Relaxed structures: Sc

The crystal structure of Sc was changed from hcp to bcc, fcc or R-3m. The composition was held, and the atoms and the lattice relaxed within each structure's symmetry.

Sc (R-3m), relaxed in PBEsol (VASP):
{"group": "R-3m", "cell": {"a": 3.256, "c": 23.122}, "sites": [["Sc", "3a", 0, 0, 0], ["Sc", "6c", 0, 0, 0.2215]]}
